Crystal record: WCo12 (Im-3)

This crystal was derived from WAl12 (Im-3) by replacing Al by Co.

How was it computed?
PBEsol: plane-wave DFT (VASP), gave the structure
SevenNet-l3i5: machine-learned potential, relaxed for itself
r2SCAN: meta-GGA DFT (GPAW), relaxed for itself

Computing times, on virtual CPUs of a shared Intel Xeon server
Method | k-points | One run
PBEsol (VASP) | 6×6×6 | not given
r2SCAN (GPAW) | 6×6×6 | 16 min on 8 CPUs
SevenNet-l3i5 | n/a | under 1 s on 1 CPU
One run is the wall time to compute the 13-atom cell from scratch, at fixed geometry with those k-points, plus any analysis of its bands, orbitals and charges, which differs between methods.

The density of states is a broadened average over interpolated bands, and can be 20% or more from the value at the Fermi level itself. The spins were started parallel, and another order may lie lower.

What does the calculation predict?
Formation energy (eV/atom): PBEsol gives 0.231, SevenNet-l3i5 gives 0.071, r2SCAN gives 0.267
Spin moment per atom (μB): PBEsol gives 1.26, r2SCAN gives 1.51
Volume per atom (Å³): PBEsol gives 11.15, SevenNet-l3i5 gives 11.50, r2SCAN gives 11.61
Bulk modulus (GPa): SevenNet-l3i5 gives 207
Density of states within 0.4 eV of E_F (states/eV per atom): PBEsol gives 1.28, r2SCAN gives 0.98

It has no band gap in PBEsol, and the states at the Fermi level are mainly Co d.

What is known of its stability?
At 0 K, SevenNet-l3i5 finds no imaginary vibration at the zone centre. In PBEsol it is unstable against its elements.

Where are the atoms?
The crystal is cubic (Im-3). Its primitive cell in fractional coordinates:
a, b, c = 5.732, 5.732, 5.732 Å; α, β, γ = 109.47°, 109.47°, 109.47°
Co 0.1893 0.68 0.8693
Co 0.8107 0.32 0.1307
Co 0.8107 0.68 0.4907
Co 0.1893 0.32 0.5093
Co 0.32 0.1307 0.8107
Co 0.68 0.8693 0.1893
Co 0.32 0.5093 0.1893
Co 0.68 0.4907 0.8107
Co 0.5093 0.1893 0.32
Co 0.4907 0.8107 0.68
Co 0.1307 0.8107 0.32
Co 0.8693 0.1893 0.68
W 0 0 0